Computed properties of InBiCr2O6 (R3)

This crystal was modelled from BiCrO3 (R32; itself made from Cr2O3 by substitution) by replacing 50% of the Bi by Sb in an ordered pattern, then replacing Sb by In.

Quantum ESPRESSO relaxed the cell in PBE, with GBRV 1.5 ultrasoft PBE pseudopotentials, cutoffs of 50 Ry for the orbitals and 400 Ry for the density, and Gaussian smearing of 0.02 eV. That geometry also served for the hybrid HSE06 (VASP) and rVV10+U (VASP; U = 3.7 eV on Cr d).

Computing times, on virtual CPUs of a shared server
Method | k-points | One run
PBE (Quantum ESPRESSO) | 5×5×5 | 2.8 min on 4 CPUs
rVV10+U (VASP) | 5×5×5 | not given
r2SCAN (VASP) | 5×5×5 | not given
HSE06 (VASP) | 3×3×3 | not given
One run is the wall time to compute the 10-atom cell from scratch, at fixed geometry with those k-points, plus any analysis of its bands, orbitals and charges, which differs between methods.

The HSE06 k-mesh misses a band edge, which was reached by a step of 0.29 eV along the PBE bands. Spin-orbit coupling is left out of the properties listed below, though the crystal holds Bi. Bulk InBiCr2O6 was computed with parallel spins. At its relaxed geometry under PBE, one antiparallel start ends within 15 meV per magnetic atom, so the true order is left open.

data_InBiCr2O6
_symmetry_space_group_name_H-M 'R3'
_symmetry_Int_Tables_number 146
_cell_length_a 5.477
_cell_length_b 5.477
_cell_length_c 14.139
_cell_angle_alpha 90
_cell_angle_beta 90
_cell_angle_gamma 120
loop_
_atom_site_label
_atom_site_fract_x
_atom_site_fract_y
_atom_site_fract_z
O1 0.3323 0.3239 0.3295
O2 0.0509 0.4227 0.1665
Cr1 0 0 0.5979
Cr2 0 0 0.3972
In1 0 0 0.8996
Bi1 0 0 0.1172

Property | Method and value
Band gap (eV) | PBE gives 0.84, HSE06 gives 2.86, rVV10+U gives 1.64
Formation energy (eV/atom) | PBE gives −1.544
Spin moment per atom (μB) | PBE gives 0.60, HSE06 gives 0.60, rVV10+U gives 0.60
Volume per atom (Å³) | PBE gives 12.24

In PBE the valence edge is mainly O p and Cr d.

At 0 K, the machine-learned potential PET-OMat-S finds no imaginary vibration in a supercell of 80 atoms.